Relaxed structures: SiO2

A uniaxial stress strained SiO2 along [1-100]. Positive strain is tensile. The atoms and the rest of the lattice relaxed, so that the only stress is the imposed one.

SiO2 (P6422), -1.2% uniaxial strain along [1-100], relaxed in PBE (VASP):
{"group": "C222", "cell": {"a": 5.115, "b": 8.74, "c": 5.623}, "sites": [["O", "4h", 0, 0.2081, 0.5], ["O", "8l", 0.1882, 0.3966, 0.8328], ["Si", "2b", 0, 0.5, 0], ["Si", "4k", 0.25, 0.25, 0.6654]]}

SiO2 (P6422), +1.2% uniaxial strain along [1-100], relaxed in PBE (VASP):
{"group": "C222", "cell": {"a": 5.099, "b": 8.952, "c": 5.553}, "sites": [["O", "4h", 0, 0.2085, 0.5], ["O", "8l", 0.1871, 0.3952, 0.8339], ["Si", "2b", 0, 0.5, 0], ["Si", "4k", 0.25, 0.25, 0.6679]]}

SiO2 (P6422), +2.4% uniaxial strain along [1-100], relaxed in PBE (VASP):
{"group": "C222", "cell": {"a": 5.092, "b": 9.058, "c": 5.517}, "sites": [["O", "4h", 0, 0.2087, 0.5], ["O", "8l", 0.1867, 0.3947, 0.8343], ["Si", "2b", 0, 0.5, 0], ["Si", "4k", 0.25, 0.25, 0.6692]]}

SiO2 (P6422), +2.4% uniaxial strain along [1-100], other dimensions held, relaxed in PBE (VASP):
{"group": "C222", "cell": {"a": 5.107, "b": 9.058, "c": 5.588}, "sites": [["O", "4h", 0, 0.2098, 0.5], ["O", "8l", 0.185, 0.3942, 0.8341], ["Si", "2b", 0, 0.5, 0], ["Si", "4k", 0.25, 0.25, 0.6688]]}
